Relaxed structures: In3Ga3N4As2

A uniaxial stress strained In3Ga3N4As2 along [0001]. Positive strain is tensile. Indices refer to the conventional cell of the ordered crystal (P3m1). The atoms and the rest of the lattice relaxed, so that the only stress is the imposed one.

In3Ga3N4As2 (P3m1), +0.75% uniaxial strain along [0001], relaxed in PBEsol (VASP):
{"group": "P3m1", "cell": {"a": 3.553, "c": 18.554}, "sites": [["As", "1b", "1/3", "2/3", 0.4503], ["As", "1b", "1/3", "2/3", 0.7791], ["Ga", "1b", "1/3", "2/3", 0.3156], ["Ga", "1b", "1/3", "2/3", 0.6425], ["Ga", "1c", "2/3", "1/3", 0.5112], ["In", "1b", "1/3", "2/3", 0.0156], ["In", "1c", "2/3", "1/3", 0.1702], ["In", "1c", "2/3", "1/3", 0.8612], ["N", "1b", "1/3", "2/3", 0.1322], ["N", "1c", "2/3", "1/3", 0.2889], ["N", "1c", "2/3", "1/3", 0.6174], ["N", "1c", "2/3", "1/3", 0.976]]}

In3Ga3N4As2 (P3m1), +1.5% uniaxial strain along [0001], relaxed in PBEsol (VASP):
{"group": "P3m1", "cell": {"a": 3.546, "c": 18.692}, "sites": [["As", "1b", "1/3", "2/3", 0.4501], ["As", "1b", "1/3", "2/3", 0.779], ["Ga", "1b", "1/3", "2/3", 0.3157], ["Ga", "1b", "1/3", "2/3", 0.6424], ["Ga", "1c", "2/3", "1/3", 0.5112], ["In", "1b", "1/3", "2/3", 0.016], ["In", "1c", "2/3", "1/3", 0.1704], ["In", "1c", "2/3", "1/3", 0.8616], ["N", "1b", "1/3", "2/3", 0.132], ["N", "1c", "2/3", "1/3", 0.2887], ["N", "1c", "2/3", "1/3", 0.6169], ["N", "1c", "2/3", "1/3", 0.9759]]}

In3Ga3N4As2 (P3m1), +2.25% uniaxial strain along [0001], relaxed in PBEsol (VASP):
{"group": "P3m1", "cell": {"a": 3.539, "c": 18.83}, "sites": [["As", "1b", "1/3", "2/3", 0.45], ["As", "1b", "1/3", "2/3", 0.7791], ["Ga", "1b", "1/3", "2/3", 0.3158], ["Ga", "1b", "1/3", "2/3", 0.6424], ["Ga", "1c", "2/3", "1/3", 0.5113], ["In", "1b", "1/3", "2/3", 0.0162], ["In", "1c", "2/3", "1/3", 0.1705], ["In", "1c", "2/3", "1/3", 0.862], ["N", "1b", "1/3", "2/3", 0.1318], ["N", "1c", "2/3", "1/3", 0.2885], ["N", "1c", "2/3", "1/3", 0.6165], ["N", "1c", "2/3", "1/3", 0.9758]]}

In3Ga3N4As2 (P3m1), +2.25% uniaxial strain along [0001], other dimensions held, relaxed in PBEsol (VASP):
{"group": "P3m1", "cell": {"a": 3.562, "c": 18.83}, "sites": [["As", "1b", "1/3", "2/3", 0.4503], ["As", "1b", "1/3", "2/3", 0.7797], ["Ga", "1b", "1/3", "2/3", 0.3156], ["Ga", "1b", "1/3", "2/3", 0.6423], ["Ga", "1c", "2/3", "1/3", 0.5112], ["In", "1b", "1/3", "2/3", 0.016], ["In", "1c", "2/3", "1/3", 0.1702], ["In", "1c", "2/3", "1/3", 0.862], ["N", "1b", "1/3", "2/3", 0.1318], ["N", "1c", "2/3", "1/3", 0.2883], ["N", "1c", "2/3", "1/3", 0.6167], ["N", "1c", "2/3", "1/3", 0.976]]}
